Relaxed structures: Ba2SrBr6

One point defect at a time was put into Ba2SrBr6: Sr interstitial; Ba interstitial. The perfect cell has 27 atoms. Its lattice was held, and the atoms relaxed.

Ba2SrBr6 (P31m), relaxed in r2SCAN (VASP):
{"group": "P31m", "cell": {"a": 8.493, "c": 4.707}, "sites": [["Ba", "2b", "1/3", "2/3", 0.9998], ["Br", "3c", 0, 0.4068, 0.5001], ["Br", "3c", 0, 0.7507, 0], ["Sr", "1a", 0, 0, 0.5]]}

Ba2SrBr6 (P31m), relaxed in PBEsol (GPAW):
{"group": "P31m", "cell": {"a": 8.376, "c": 4.635}, "sites": [["Ba", "2b", "1/3", "2/3", 0.0003], ["Br", "3c", 0, 0.249, 0.9998], ["Br", "3c", 0, 0.5936, 0.5], ["Sr", "1a", 0, 0, 0.4998]]}

Ba2SrBr6 (P31m), relaxed in vdW-DF-cx (SIESTA):
{"group": "P31m", "cell": {"a": 8.334, "c": 4.627}, "sites": [["Ba", "2b", "1/3", "2/3", 0.9997], ["Br", "3c", 0, 0.4058, 0.5], ["Br", "3c", 0, 0.7512, 0.0002], ["Sr", "1a", 0, 0, 0.5002]]}

A neutral Sr interstitial in Ba2SrBr6 (P31m), 27-atom cell, relaxed in r2SCAN (VASP):
{"group": "R3", "cell": {"a": 14.71, "c": 14.12}, "sites": [["Ba", "3a", 0, 0, 0.0071], ["Ba", "3a", 0, 0, 0.2581], ["Ba", "3a", 0, 0, 0.5081], ["Ba", "9b", 0.0013, 0.3381, 0.3354], ["Br", "9b", 0.073, 0.2118, 0.8509], ["Br", "9b", 0.0733, 0.228, 0.1679], ["Br", "9b", 0.0856, 0.5064, 0.1616], ["Br", "9b", 0.1617, 0.7431, 0.6829], ["Br", "9b", 0.172, 0.7369, 0.0105], ["Br", "9b", 0.1906, 0.7351, 0.3243], ["Sr", "3a", 0, 0, 0.7565], ["Sr", "9b", 0.0015, 0.6674, 0.1786]]}

A neutral Sr interstitial in Ba2SrBr6 (P31m), 27-atom cell, relaxed in PBEsol (GPAW):
{"group": "R3", "cell": {"a": 14.508, "c": 13.905}, "sites": [["Ba", "3a", 0, 0, 0.1767], ["Ba", "3a", 0, 0, 0.6741], ["Ba", "3a", 0, 0, 0.9262], ["Ba", "9b", 0.0018, 0.338, 0.002], ["Br", "9b", 0.0736, 0.2134, 0.5173], ["Br", "9b", 0.0737, 0.2266, 0.8333], ["Br", "9b", 0.0862, 0.5073, 0.8288], ["Br", "9b", 0.1622, 0.7432, 0.3482], ["Br", "9b", 0.1729, 0.7376, 0.6783], ["Br", "9b", 0.189, 0.7351, 0.9917], ["Sr", "3a", 0, 0, 0.4239], ["Sr", "9b", 0, 0.6663, 0.5113]]}

A neutral Sr interstitial in Ba2SrBr6 (P31m), 27-atom cell, relaxed in vdW-DF-cx (SIESTA):
{"group": "R3", "cell": {"a": 14.435, "c": 13.882}, "sites": [["Ba", "3a", 0, 0, 0.0088], ["Ba", "3a", 0, 0, 0.2609], ["Ba", "3a", 0, 0, 0.5109], ["Ba", "9b", 0.0015, 0.3301, 0.6691], ["Br", "9b", 0.0727, 0.2149, 0.8498], ["Br", "9b", 0.0744, 0.2271, 0.1662], ["Br", "9b", 0.087, 0.2463, 0.4964], ["Br", "9b", 0.1635, 0.7437, 0.68], ["Br", "9b", 0.1723, 0.738, 0.0114], ["Br", "9b", 0.185, 0.7338, 0.3271], ["Sr", "3a", 0, 0, 0.7574], ["Sr", "9b", 0.0008, 0.6688, 0.8428]]}

A neutral Ba interstitial in Ba2SrBr6 (P31m), 27-atom cell, relaxed in r2SCAN (VASP) (doubtful: the result may have an error that comes from the set-up or the analysis):
{"group": "R3", "cell": {"a": 14.71, "c": 14.12}, "sites": [["Ba", "3a", 0, 0, 0.0097], ["Ba", "3a", 0, 0, 0.2608], ["Ba", "3a", 0, 0, 0.51], ["Ba", "3a", 0, 0, 0.7579], ["Ba", "9b", 0.0006, 0.3308, 0.6705], ["Br", "9b", 0.0725, 0.2237, 0.1655], ["Br", "9b", 0.0769, 0.2232, 0.8505], ["Br", "9b", 0.0852, 0.2452, 0.499], ["Br", "9b", 0.1635, 0.7424, 0.6775], ["Br", "9b", 0.174, 0.7363, 0.0132], ["Br", "9b", 0.1815, 0.737, 0.325], ["Sr", "9b", 0.0014, 0.6679, 0.8416]]}

A neutral Ba interstitial in Ba2SrBr6 (P31m), 27-atom cell, relaxed in PBEsol (GPAW) (doubtful: the result may have an error that comes from the set-up or the analysis):
{"group": "R3", "cell": {"a": 14.508, "c": 13.905}, "sites": [["Ba", "3a", 0, 0, 0.1768], ["Ba", "3a", 0, 0, 0.4247], ["Ba", "3a", 0, 0, 0.6763], ["Ba", "3a", 0, 0, 0.9275], ["Ba", "9b", 0.0002, 0.3304, 0.3372], ["Br", "9b", 0.0731, 0.2236, 0.8314], ["Br", "9b", 0.0772, 0.2236, 0.5176], ["Br", "9b", 0.0862, 0.2454, 0.1659], ["Br", "9b", 0.1637, 0.7429, 0.3438], ["Br", "9b", 0.1744, 0.7368, 0.6805], ["Br", "9b", 0.1811, 0.7368, 0.9915], ["Sr", "9b", 0.002, 0.6683, 0.5082]]}

A neutral Ba interstitial in Ba2SrBr6 (P31m), 27-atom cell, relaxed in vdW-DF-cx (SIESTA) (doubtful: the result may have an error that comes from the set-up or the analysis):
{"group": "R3", "cell": {"a": 14.435, "c": 13.882}, "sites": [["Ba", "3a", 0, 0, 0.0111], ["Ba", "3a", 0, 0, 0.2623], ["Ba", "3a", 0, 0, 0.5115], ["Ba", "3a", 0, 0, 0.7592], ["Ba", "9b", 0.004, 0.3368, 0.3372], ["Br", "9b", 0.0736, 0.2244, 0.1649], ["Br", "9b", 0.0766, 0.2252, 0.8499], ["Br", "9b", 0.086, 0.245, 0.4994], ["Br", "9b", 0.1646, 0.7431, 0.6756], ["Br", "9b", 0.1739, 0.7374, 0.0136], ["Br", "9b", 0.1786, 0.7357, 0.3264], ["Sr", "9b", 0, 0.6637, 0.5072]]}
